Relaxed structures: SiGe

The crystal structure of SiGe was changed from P-6m2 to zinc blende, wurtzite or NiAs type. The composition was held, and the atoms and the lattice relaxed within each structure's symmetry.

SiGe (P-6m2), relaxed in PBEsol (VASP):
{"group": "P-6m2", "cell": {"a": 3.913, "c": 12.844}, "sites": [["Ge", "2g", 0, 0, 0.1624], ["Ge", "2h", "1/3", "2/3", 0.0956], ["Si", "2g", 0, 0, 0.3488], ["Si", "2i", "2/3", "1/3", 0.4074]]}

SiGe (P-6m2), relaxed in RPBE (GPAW):
{"group": "P-6m2", "cell": {"a": 3.988, "c": 13.1}, "sites": [["Ge", "2g", 0, 0, 0.1634], ["Ge", "2h", "1/3", "2/3", 0.096], ["Si", "2g", 0, 0, 0.3499], ["Si", "2i", "2/3", "1/3", 0.408]]}

SiGe (P-6m2), relaxed in optB88-vdW (CP2K):
{"group": "P-6m2", "cell": {"a": 3.96, "c": 13.03}, "sites": [["Ge", "2g", 0, 0, 0.1637], ["Ge", "2h", "1/3", "2/3", 0.0961], ["Si", "2g", 0, 0, 0.3499], ["Si", "2i", "2/3", "1/3", 0.4081]]}

SiGe (P63/mmc), unstable to distortion according to a learned potential, relaxed in RPBE (GPAW):
{"group": "P6_3/mmc", "cell": {"a": 3.82, "c": 5.931}, "sites": [["Ge", "2c", "1/3", "2/3", 0.25], ["Si", "2a", 0, 0, 0]]}

SiGe (P63/mmc), unstable to distortion according to a learned potential, relaxed in optB88-vdW (CP2K):
{"group": "P6_3/mmc", "cell": {"a": 3.838, "c": 6.014}, "sites": [["Ge", "2c", "1/3", "2/3", 0.25], ["Si", "2a", 0, 0, 0]]}
